Relaxed structures: K5Te3

One point defect at a time was put into K5Te3: K vacancy (6-fold site); K vacancy (15-fold site); Li interstitial. The perfect cell has 32 atoms. Its lattice was held, and the atoms relaxed.

K5Te3 (I4/m), relaxed in PBE:
{"group": "I4/m", "cell": {"a": 13.839, "c": 6.538}, "sites": [["K", "4d", 0, 0.5, 0.25], ["K", "8h", 0.088, 0.2184, 0.5], ["K", "8h", 0.0911, 0.7757, 0], ["Te", "4e", 0, 0, 0.2166], ["Te", "8h", 0.1544, 0.6563, 0.5]]}

A neutral K vacancy (6-fold site) in K5Te3 (I4/m), 32-atom cell, spin-polarized, relaxed in PBE:
31
Lattice="-6.9195 6.9195 3.2688 6.9195 6.9195 3.2688 0 0 -13.0752" pbc="T T T"
Te -0.016 0.042 -11.652
K 1.134 3.063 -9.782
Te -2.269 4.684 -9.778
K 3.772 5.765 -9.781
K -1.278 3.052 -6.601
Te 2.291 4.597 -6.626
K -3.913 5.652 -6.603
K 3.85 8.06 -6.558
Te -2.282 9.15 -6.552
K 1.153 10.713 -6.549
K 0.013 6.864 -5.549
Te -2.062 4.761 -3.438
Te 2.095 8.98 -3.395
K 1.239 3.019 -3.346
K 3.809 5.637 -3.251
K -3.755 8.049 -3.325
K -1.149 10.74 -3.246
K -0.018 6.917 -1.641
Te -0.011 0.061 -1.409
Te 0.005 13.77 -1.422
K -1.181 3.2 -0.024
K 3.908 8.149 -0.016
K 1.29 10.708 0.049
Te 2.121 4.891 0.124
K -3.861 5.807 0.091
Te -2.1 9.037 0.154
Te 0.022 13.805 1.411
K 0.006 6.975 2.266
K -3.842 8.249 3.333
K -1.232 10.855 3.324
Te 2.265 9.255 3.365

A neutral K vacancy (15-fold site) in K5Te3 (I4/m), 32-atom cell, spin-polarized, relaxed in PBE:
31
Lattice="-6.9195 6.9195 3.2688 6.9195 6.9195 3.2688 0 0 -13.0752" pbc="T T T"
Te -2.042 4.736 -9.964
K 1.205 2.989 -9.773
K 3.85 5.708 -9.797
Te -6.898 6.921 -8.363
K -0.045 6.935 -8.176
K -1.595 3.304 -6.564
Te 2.112 4.748 -6.566
K 3.866 8.11 -6.559
Te -2.016 9.246 -6.523
K 1.38 10.848 -6.343
K -0.13 6.837 -4.915
Te 6.758 7.037 -4.675
K -3.859 8.038 -3.482
K 1.229 2.94 -3.312
K 3.798 5.646 -3.264
Te 2.073 8.911 -3.278
K -1.212 10.848 -3.268
Te -2.107 4.662 -3.119
Te 6.871 6.958 -1.852
K -0.011 6.845 -1.594
K 1.329 10.887 -0.242
K -1.194 3.067 0.022
Te 2.23 4.737 0.038
K -3.903 5.72 0.006
K 3.927 8.098 0.017
Te -2.142 9.071 -0.029
K 0.071 6.968 1.608
Te -6.895 6.932 1.876
Te 2.158 9.09 3.284
K -1.13 10.85 3.266
K -3.78 8.035 3.48

A neutral Li interstitial in K5Te3 (I4/m), 32-atom cell, relaxed in PBE:
33
Lattice="-6.9195 6.9195 3.2688 6.9195 6.9195 3.2688 0 0 -13.0752" pbc="T T T"
Te -2.149 4.823 -9.877
K 1.046 2.904 -9.788
K 3.717 5.167 -9.799
K 0.074 6.859 -8.214
Te 6.8 6.913 -8.189
Te 2.126 4.687 -6.562
K -3.925 5.711 -6.577
Te -2.132 8.924 -6.64
K -1.246 3.032 -6.54
K 1.208 10.834 -6.529
K 3.87 8.164 -6.439
K 0.017 6.876 -4.934
Te 6.854 6.906 -4.901
K 1.227 3.001 -3.341
Te -2.155 4.819 -3.262
K 3.881 5.681 -3.294
K -3.928 8.106 -3.315
Te 2.119 9.117 -3.326
K -1.249 10.805 -3.228
Te 6.875 6.918 -1.669
K -0.002 7.023 -1.674
K 3.886 8.189 -0.147
K 1.242 10.88 -0.063
K -1.014 3.588 -0.049
Te 2.171 4.849 -0.026
K -3.951 5.762 -0.016
Te -2.134 9.087 0.037
Te 6.823 6.939 1.597
K 0.066 7.027 1.642
Li 4.846 7.825 3.241
K -1.309 10.863 3.201
K -3.937 8.15 3.251
Te 2.438 8.946 3.277
